Relaxed structures: Sc2Ga2AlN5

In Sc2Ga2AlN5, every Sc atom was replaced by Y or In. Each began in the structure of Sc2Ga2AlN5, and the atoms and the lattice relaxed within its symmetry.

Y2Ga2AlN5 (R-3m), held on the lattice of Sc2Ga2AlN5, relaxed in PBEsol (VASP):
{"group": "R-3m", "cell": {"a": 3.054, "c": 36.829}, "sites": [["Al", "3b", 0, 0, 0.5], ["Ga", "6c", 0, 0, 0.302], ["N", "3a", 0, 0, 0], ["N", "6c", 0, 0, 0.1955], ["N", "6c", 0, 0, 0.3947], ["Y", "6c", 0, 0, 0.0993]]}
